Relaxed structures: Mg2CdTe3

Films of Mg2CdTe3 with (010) faces were cut to different thicknesses. Each has the bulk's composition, and bare surfaces. Indices refer to the conventional cell of the ordered crystal (Cc). On the cubic axes of the simpler crystal in which Mg and Cd aren't told apart, (010) is of the type {110}. The in-plane lattice was held at the bulk's, and all atoms relaxed.

Mg2CdTe3 (Cc), relaxed in HSE06:
{"group": "Cc", "cell": {"a": 7.955, "b": 13.776, "c": 7.96, "beta": 109.51}, "sites": [["Cd", "4a", 0.4984, 0.0841, 0.5004], ["Mg", "4a", 0.4982, 0.2506, 0.0007], ["Mg", "4a", 0.4996, 0.4169, 0.5007], ["Te", "4a", 0.1192, 0.0833, 0.3736], ["Te", "4a", 0.1251, 0.2475, 0.8737], ["Te", "4a", 0.1265, 0.4146, 0.3791]]}

Mg2CdTe3 (Cc), relaxed in PBEsol:
{"group": "Cc", "cell": {"a": 7.904, "b": 13.689, "c": 7.912, "beta": 109.52}, "sites": [["Cd", "4a", 0.4984, 0.0837, 0.5005], ["Mg", "4a", 0.4981, 0.2501, 0.0006], ["Mg", "4a", 0.4999, 0.4169, 0.5008], ["Te", "4a", 0.1209, 0.0836, 0.3744], ["Te", "4a", 0.1242, 0.2486, 0.8742], ["Te", "4a", 0.1256, 0.4156, 0.3776]]}

Mg2CdTe3 (Cc), relaxed in r2SCAN+D3(BJ)-ATM:
{"group": "Cc", "cell": {"a": 7.915, "b": 13.707, "c": 7.922, "beta": 109.51}, "sites": [["Cd", "4a", 0.4984, 0.084, 0.5003], ["Mg", "4a", 0.498, 0.2505, 0.0007], ["Mg", "4a", 0.5, 0.4169, 0.5009], ["Te", "4a", 0.119, 0.0834, 0.3736], ["Te", "4a", 0.125, 0.2474, 0.8735], ["Te", "4a", 0.1268, 0.4145, 0.3792]]}

The (010) surface of Mg2CdTe3 (Cc), 6.8 Å film, relaxed in HSE06:
12
Lattice="7.9633 0.0019 0 -2.6584 7.4963 0 0 0 17.5708" pbc="T T F"
Te -0.023 2.794 6.348
Te 2.665 6.593 6.348
Mg 7.777 0.137 6.932
Cd 2.423 3.914 6.979
Te -1.152 6.439 8.747
Te 4.159 2.692 8.824
Mg -1.132 3.613 8.786
Mg 1.521 7.362 8.785
Cd 7.734 0.167 10.592
Mg 2.466 3.884 10.639
Te 0.013 2.844 11.223
Te 2.63 6.543 11.223

The (010) surface of Mg2CdTe3 (Cc), 6.8 Å film, relaxed in PBEsol:
12
Lattice="7.9143 0.0016 0 -2.6423 7.4484 0 0 0 17.5708" pbc="T T F"
Te -0.021 2.789 6.338
Te 2.636 6.545 6.337
Mg 7.72 0.141 6.971
Cd 2.395 3.898 7.02
Te 4.145 2.666 8.803
Mg -1.104 3.575 8.786
Te -1.133 6.39 8.768
Mg 1.532 7.3 8.785
Cd 7.673 0.174 10.551
Mg 2.442 3.865 10.599
Te 0 2.82 11.234
Te 2.615 6.515 11.233

The (010) surface of Mg2CdTe3 (Cc), 6.8 Å film, relaxed in r2SCAN:
12
Lattice="7.9585 0.0014 0 -2.6573 7.4983 0 0 0 17.5708" pbc="T T F"
Te -0.022 2.794 6.344
Te 2.663 6.593 6.344
Mg 7.774 0.136 6.927
Cd 2.415 3.92 6.997
Te -1.149 6.438 8.741
Te 4.159 2.689 8.83
Mg -1.129 3.613 8.785
Mg 1.521 7.363 8.785
Cd 7.723 0.172 10.574
Mg 2.466 3.884 10.643
Te 0.012 2.843 11.227
Te 2.628 6.544 11.227

The (010) surface of Mg2CdTe3 (Cc), 6.8 Å film, relaxed in r2SCAN+D3(BJ)-ATM:
12
Lattice="7.9228 0.0013 0 -2.6455 7.4602 0 0 0 17.5708" pbc="T T F"
Te -0.029 2.785 6.341
Te 2.644 6.564 6.341
Mg 7.741 0.133 6.924
Cd 2.407 3.897 7.003
Te -1.141 6.404 8.737
Te 4.143 2.674 8.834
Mg -1.119 3.591 8.785
Mg 1.52 7.321 8.785
Cd 7.691 0.168 10.568
Mg 2.457 3.862 10.647
Te 0.006 2.834 11.23
Te 2.61 6.516 11.23

The (010) surface of Mg2CdTe3 (Cc), 13.7 Å film, relaxed in HSE06:
24
Lattice="7.9633 0.0019 0 -2.6584 7.4963 0 0 0 24.4174" pbc="T T F"
Te -0.065 2.827 6.297
Te 2.621 6.622 6.292
Mg 7.666 0.215 7.043
Cd 2.331 3.98 7.06
Mg -1.249 3.69 8.644
Mg 1.404 7.452 8.634
Te -1.227 6.493 8.79
Te 4.077 2.751 8.861
Te 0.064 2.803 10.995
Te 2.697 6.498 10.97
Mg 2.725 3.693 11.135
Cd -2.583 7.45 11.125
Mg -1.257 3.692 13.283
Cd 1.398 7.451 13.293
Te 4.046 2.804 13.423
Te -1.285 6.497 13.447
Te 0.096 2.75 15.556
Te 2.754 6.493 15.627
Mg 2.732 3.691 15.773
Mg -2.578 7.451 15.783
Mg 3.684 0.214 17.375
Cd 6.312 3.981 17.357
Te 3.916 2.828 18.12
Te -1.361 6.621 18.126

The (010) surface of Mg2CdTe3 (Cc), 13.7 Å film, relaxed in PBEsol:
24
Lattice="7.9143 0.0016 0 -2.6423 7.4484 0 0 0 24.4174" pbc="T T F"
Te -0.057 2.818 6.303
Te 2.597 6.571 6.306
Mg 7.601 0.226 7.122
Cd 2.298 3.967 7.134
Mg -1.234 3.664 8.649
Mg 1.4 7.399 8.649
Te -1.216 6.448 8.847
Te 4.054 2.734 8.884
Te 0.065 2.769 10.988
Te 2.692 6.462 10.978
Cd -2.566 7.4 11.148
Mg 2.709 3.666 11.153
Mg -1.248 3.665 13.265
Cd 1.391 7.401 13.269
Te 4.022 2.769 13.429
Te -1.266 6.461 13.439
Te 0.097 2.734 15.534
Te 2.741 6.449 15.571
Mg 2.723 3.664 15.769
Mg -2.557 7.399 15.768
Mg 3.644 0.226 17.295
Cd 6.255 3.968 17.283
Te 3.9 2.819 18.115
Te -1.36 6.57 18.111

The (010) surface of Mg2CdTe3 (Cc), 13.7 Å film, relaxed in r2SCAN:
24
Lattice="7.9585 0.0014 0 -2.6573 7.4983 0 0 0 24.4174" pbc="T T F"
Te -0.065 2.829 6.292
Te 2.618 6.623 6.289
Mg 7.661 0.216 7.042
Cd 2.32 3.989 7.078
Mg -1.248 3.691 8.642
Mg 1.403 7.454 8.635
Te -1.226 6.493 8.79
Te 4.076 2.75 8.865
Te 0.066 2.803 10.992
Te 2.696 6.497 10.97
Mg 2.725 3.691 11.137
Cd -2.58 7.452 11.126
Mg -1.255 3.691 13.28
Cd 1.399 7.453 13.292
Te 4.045 2.803 13.426
Te -1.283 6.496 13.447
Te 0.097 2.749 15.552
Te 2.753 6.494 15.628
Mg 2.731 3.692 15.776
Mg -2.576 7.453 15.782
Cd 6.299 3.989 17.34
Mg 3.682 0.215 17.376
Te 3.914 2.83 18.126
Te -1.362 6.622 18.128

The (010) surface of Mg2CdTe3 (Cc), 13.7 Å film, relaxed in r2SCAN+D3(BJ)-ATM:
24
Lattice="7.9228 0.0013 0 -2.6455 7.4602 0 0 0 24.4174" pbc="T T F"
Te -0.068 2.818 6.301
Te 2.602 6.591 6.299
Mg 7.628 0.213 7.061
Cd 2.312 3.966 7.104
Mg 1.398 7.414 8.644
Mg -1.24 3.671 8.65
Te -1.22 6.46 8.809
Te 4.061 2.734 8.889
Te 0.066 2.79 10.992
Te 2.683 6.463 10.971
Mg 2.711 3.673 11.148
Cd -2.57 7.415 11.135
Mg -1.25 3.672 13.269
Cd 1.391 7.416 13.282
Te 4.027 2.791 13.426
Te -1.279 6.462 13.447
Te 0.1 2.733 15.528
Te 2.742 6.461 15.609
Mg 2.721 3.672 15.767
Mg -2.563 7.413 15.773
Cd 6.273 3.966 17.313
Mg 3.666 0.213 17.357
Te 3.893 2.818 18.116
Te -1.36 6.591 18.119

The (010) surface of Mg2CdTe3 (Cc), 20.5 Å film, relaxed in HSE06:
36
Lattice="7.9633 0.0019 0 -2.6584 7.4963 0 0 0 31.2639" pbc="T T F"
Te -0.098 2.85 6.284
Te 2.589 6.645 6.275
Mg 7.64 0.232 7.008
Cd 2.304 4 7.027
Mg -1.272 3.706 8.641
Mg 1.382 7.468 8.628
Te 4.052 2.768 8.824
Te -1.252 6.51 8.752
Te 0.034 2.825 11.001
Te 2.664 6.521 10.974
Mg 2.695 3.716 11.085
Cd -2.615 7.472 11.071
Mg -1.277 3.707 13.314
Cd 1.377 7.466 13.326
Te 4.035 2.814 13.354
Te -1.299 6.505 13.377
Te 0.058 2.776 15.598
Mg 2.69 3.728 15.626
Mg -2.621 7.475 15.638
Te 2.711 6.525 15.666
Te 4.012 2.758 17.887
Cd -1.275 3.717 17.937
Te -1.276 6.561 17.91
Mg 1.375 7.456 17.95
Cd 2.695 3.725 20.193
Mg -2.616 7.463 20.179
Te 0.012 2.772 20.29
Te 2.686 6.574 20.263
Te -1.259 6.516 22.44
Te 4.059 2.763 22.512
Mg -1.27 3.719 22.636
Mg 1.38 7.455 22.623
Cd 7.615 0.253 24.237
Mg 2.329 3.98 24.256
Te -0.064 2.896 24.988
Te 2.554 6.599 24.979

The (010) surface of Mg2CdTe3 (Cc), 20.5 Å film, relaxed in PBEsol:
36
Lattice="7.9143 0.0016 0 -2.6423 7.4484 0 0 0 31.2639" pbc="T T F"
Te -0.094 2.844 6.313
Te 2.561 6.597 6.313
Mg 7.575 0.245 7.104
Cd 2.27 3.988 7.12
Mg -1.255 3.679 8.673
Mg 1.38 7.414 8.67
Te -1.241 6.466 8.822
Te 4.029 2.752 8.862
Te 0.033 2.792 11.023
Te 2.658 6.486 11.01
Mg 2.68 3.689 11.118
Cd -2.598 7.422 11.107
Mg -1.266 3.678 13.327
Cd 1.37 7.416 13.332
Te 4.011 2.781 13.374
Te -1.279 6.468 13.382
Te 0.052 2.764 15.614
Mg 2.674 3.705 15.633
Te 2.688 6.489 15.649
Mg -2.604 7.428 15.631
Te 3.999 2.744 17.882
Cd -1.266 3.691 17.932
Te -1.267 6.504 17.89
Mg 1.37 7.403 17.936
Mg -2.598 7.412 20.146
Cd 2.68 3.698 20.157
Te 2.669 6.517 20.241
Te 0.022 2.761 20.254
Te 4.038 2.743 22.442
Te -1.25 6.475 22.402
Mg -1.256 3.689 22.594
Mg 1.38 7.404 22.591
Cd 7.548 0.264 24.144
Mg 2.297 3.968 24.16
Te -0.075 2.872 24.951
Te 2.542 6.569 24.951

The (010) surface of Mg2CdTe3 (Cc), 20.5 Å film, relaxed in r2SCAN:
36
Lattice="7.9585 0.0014 0 -2.6573 7.4983 0 0 0 31.2639" pbc="T T F"
Te -0.098 2.852 6.281
Te 2.585 6.647 6.272
Mg 7.635 0.234 7.007
Cd 2.293 4.009 7.044
Mg -1.271 3.707 8.641
Mg 1.381 7.47 8.628
Te -1.251 6.511 8.75
Te 4.05 2.768 8.827
Te 0.034 2.826 11
Te 2.663 6.52 10.972
Mg 2.695 3.714 11.088
Cd -2.613 7.475 11.07
Mg -1.276 3.706 13.314
Cd 1.378 7.467 13.324
Te 4.032 2.813 13.357
Te -1.297 6.505 13.376
Te 0.058 2.776 15.598
Mg 2.689 3.729 15.629
Mg -2.619 7.477 15.635
Te 2.709 6.526 15.665
Te 4.011 2.757 17.888
Cd -1.272 3.718 17.94
Te -1.276 6.562 17.907
Mg 1.375 7.456 17.949
Cd 2.695 3.726 20.194
Mg -2.613 7.463 20.176
Te 0.012 2.77 20.291
Te 2.685 6.575 20.264
Te -1.257 6.516 22.437
Te 4.057 2.762 22.514
Mg -1.27 3.72 22.636
Mg 1.38 7.457 22.623
Cd 7.601 0.26 24.219
Mg 2.327 3.982 24.257
Te -0.065 2.897 24.992
Te 2.552 6.602 24.983

The (010) surface of Mg2CdTe3 (Cc), 20.5 Å film, relaxed in r2SCAN+D3(BJ)-ATM:
36
Lattice="7.9228 0.0013 0 -2.6455 7.4602 0 0 0 31.2639" pbc="T T F"
Te -0.102 2.842 6.308
Te 2.569 6.616 6.299
Mg 7.602 0.231 7.04
Cd 2.286 3.986 7.086
Mg -1.262 3.687 8.668
Mg 1.377 7.43 8.655
Te -1.244 6.477 8.783
Te 4.036 2.752 8.866
Te 0.034 2.813 11.02
Te 2.649 6.487 10.991
Mg 2.682 3.695 11.113
Cd -2.603 7.437 11.092
Mg -1.27 3.687 13.324
Cd 1.372 7.429 13.335
Te 4.015 2.8 13.37
Te -1.292 6.471 13.388
Te 0.058 2.763 15.597
Mg 2.675 3.711 15.63
Mg -2.609 7.44 15.634
Te 2.697 6.493 15.667
Te 3.992 2.742 17.876
Cd -1.267 3.698 17.929
Te -1.269 6.53 17.894
Mg 1.369 7.417 17.94
Cd 2.682 3.708 20.172
Te 2.672 6.544 20.244
Mg -2.602 7.425 20.151
Te 0.011 2.756 20.272
Te -1.248 6.481 22.398
Te 4.04 2.748 22.481
Mg -1.262 3.699 22.609
Mg 1.376 7.418 22.596
Cd 7.57 0.256 24.178
Mg 2.318 3.96 24.224
Te -0.07 2.885 24.965
Te 2.537 6.572 24.956
